Ti4Co5Ir3 (Pm)

Ti4Co5Ir3 was built from TiIr2 (Cmmm; itself a constructed crystal) by relaxing it anew from a structure of space group Pnma, then replacing 62.5% of the Ir by Co in an ordered pattern.

Method
We optimised the atoms and lattice with plane-wave PBEsol in our DFT code, keeping the symmetry. We then ran r2SCAN (Quantum ESPRESSO) on the result. For comparison we relaxed it with the hybrid HSE06 (our DFT code) and the machine-learned potential MACE-MPA-0.

Computing times, on virtual CPUs of a shared Intel Xeon server
Method | k-points | One run
PBEsol (our DFT code) | 6×9×4 | 3.5 min on 1 CPU
r2SCAN (Quantum ESPRESSO) | 6×9×4 | not given
v2-sregTM (VASP) | 6×9×4 | not given
HSE06 (our DFT code) | 6×9×4 | 3.6 min on 8 CPUs
MACE-MPA-0 | n/a | under 1 s on 1 CPU
One run is the wall time to compute the 12-atom cell from scratch, at fixed geometry with those k-points, plus any analysis of its bands, orbitals and charges, which differs between methods.

The properties listed below are for a state with no moment on Co. HSE06 tends to make a metal's bands too wide and its moments too large, so a GGA is often nearer to measurement. The density of states is a broadened average over interpolated bands, and can be 20% or more from the value at the Fermi level itself.

Structure
The crystal is monoclinic (Pm). Its primitive cell in POSCAR format:
Ti4Co5Ir3
1.0
5.1582 0 0.0104
0 3.6999 0
0.0158 0 7.9671
Ti Co Ir
4 5 3
Direct
0.6428 0.25 0.6005
0.371 0.75 0.3914
0.8475 0.75 0.107
0.1408 0.25 0.9011
0.6103 0.25 0.2503
0.3889 0.75 0.7533
0.8885 0.75 0.7468
0.3709 0.75 0.0757
0.863 0.75 0.4249
0.1086 0.25 0.2463
0.6318 0.25 0.9222
0.1359 0.25 0.5806

Properties
Formation energy (eV/atom): PBEsol gives −0.479, HSE06 gives −0.275, MACE-MPA-0 gives −0.464
Volume per atom (Å³): PBEsol gives 12.67, HSE06 gives 12.84, MACE-MPA-0 gives 13.22
Bulk modulus (GPa): MACE-MPA-0 gives 204
Density of states within 0.4 eV of E_F (states/eV per atom): PBEsol gives 0.95, HSE06 gives 0.41, r2SCAN gives 0.86

It has no band gap in PBEsol. It has none in HSE06 either.

Stability
At 0 K, MACE-MPA-0 finds no imaginary vibration in a supercell of 48 atoms.